Relaxed structures: Sc2GaN3

One point defect at a time was put into Sc2GaN3: N vacancy (site 2 of 2); Ga-on-Sc antisite. The perfect cell has 30 atoms. Its lattice was held, and the atoms relaxed.

A neutral N vacancy (site 2 of 2) in Sc2GaN3 (Immm), 30-atom cell, relaxed in PBE (VASP):
{"group": "C2/m", "cell": {"a": 10.455, "b": 9.324, "c": 7.74, "beta": 118.72}, "sites": [["Ga", "2a", 0, 0, 0], ["Ga", "4i", 0.1067, 0.5, 0.4107], ["Ga", "4i", 0.202, 0, 0.8043], ["N", "4h", 0, 0.3378, 0.5], ["N", "4i", 0.1069, 0.5, 0.9097], ["N", "4i", 0.1992, 0, 0.3028], ["N", "8j", 0.0981, 0.1623, 0.8983], ["N", "8j", 0.1993, 0.3369, 0.303], ["Sc", "4g", 0, 0.3362, 0], ["Sc", "8j", 0.1016, 0.1713, 0.3953], ["Sc", "8j", 0.1997, 0.3345, 0.8019]]}

A neutral Ga-on-Sc antisite in Sc2GaN3 (Immm), 30-atom cell, relaxed in PBE (VASP):
30
Lattice="4.7149 2.2577 -4.6619 4.7149 2.2577 4.6619 6.2865 -4.5154 0" pbc="T T T"
Sc 10.998 -2.248 -3.114
N 7.854 0.004 -3.137
Sc 3.152 -0.027 -1.556
N 6.252 -2.256 -1.503
N 9.43 -2.26 -1.527
Sc 6.285 -0.026 -1.537
Sc 9.43 0 -1.518
Sc 12.575 0.026 -1.537
N 6.286 2.258 -1.514
N 9.43 2.26 -1.527
Ga 4.715 -2.258 -0.018
Ga 7.883 -2.264 0.019
N 1.572 0 -0.004
N 4.72 0.019 0.001
N 7.876 -0.011 0.027
N 10.984 0.011 0.027
N 14.14 -0.019 0.001
Ga 4.72 2.235 -0.009
Ga 7.853 2.281 -0.009
Ga 10.976 2.264 0.019
N 6.291 -2.262 1.525
N 9.426 -2.213 1.48
Sc 3.146 -0.01 1.548
Ga 9.43 0 1.48
N 9.434 2.213 1.48
N 6.286 2.258 1.523
Sc 6.306 -0.001 1.558
Sc 12.554 0.001 1.558
Sc 10.992 -2.231 3.106
N 7.892 -0.001 3.159
